Trigonal Cd2Mg5S4Se3 from first principles

This crystal was built from Hg2Zn5S4Se3 (R3m; itself made from ZnS by substitution) by replacing Zn by Mg, then replacing Hg by Cd.

Structure relaxed by r2SCAN in the program VASP. Also run on that structure: the hybrid HSE06 (VASP). Relaxed separately: PBEsol (VASP).

Computing times, on virtual CPUs of a shared Intel Xeon server
Method | k-points | One run
r2SCAN (VASP) | 7×7×7 | 2.6 min on 8 CPUs
PBEsol (VASP) | 7×7×7 | 4.2 min on 2 CPUs
mBJ (VASP) | 7×7×7 | 5.5 min on 4 CPUs
MS1 (VASP) | 7×7×7 | 10 min on 2 CPUs
HSE06 (VASP) | 4×4×4 | 15 min on 16 CPUs
One run is the wall time to compute the 14-atom cell from scratch, at fixed geometry with those k-points, plus any analysis of its bands, orbitals and charges, which differs between methods. Semilocal runs correct the energies, forces and stresses of HSE06 (VASP) for a coarse k-mesh, and a single run's time leaves them out.

The formation energy's elemental references include the S8 molecule. The HSE06 k-mesh is coarse, which can put its gap about 0.05 eV off.

The crystal is trigonal, R3m (No. 160, hexagonal axes), with a = 4.133 Å, c = 70.669 Å. Its sites are S 3a (0, 0, 0.0358), 3a (0, 0, 0.4632), 3a (0, 0, 0.9427), 3a (0, 0, 0.3245); Mg 3a (0, 0, 0.0011), 3a (0, 0, 0.7128), 3a (0, 0, 0.4286), 3a (0, 0, 0.8066), 3a (0, 0, 0.5220); Se 3a (0, 0, 0.7493), 3a (0, 0, 0.8430), 3a (0, 0, 0.5585); Cd 3a (0, 0, 0.9067), 3a (0, 0, 0.2884).

At 0 K, the machine-learned potential PET-MAD-S 1.6+D3(BJ) finds no imaginary vibration in a supercell of 56 atoms.

Property | Method and value
Band gap (eV) | r2SCAN gives 1.89, HSE06 gives 2.37, PBEsol gives 1.36
Formation energy (eV/atom) | r2SCAN gives −1.334, PBEsol gives −1.108
Volume per atom (Å³) | r2SCAN gives 24.89, PBEsol gives 24.67
Harmonic-mean electron mass (m_e) | r2SCAN gives 0.276, PBEsol gives 0.212
Harmonic-mean hole mass (m_e) | r2SCAN gives 0.52, PBEsol gives 0.45

In r2SCAN the gap is direct; the valence edge is mainly Se p; the conduction edge is mainly Cd s and S s. mBJ in the program VASP disagrees on the harmonic-mean electron mass, giving 0.392 m_e.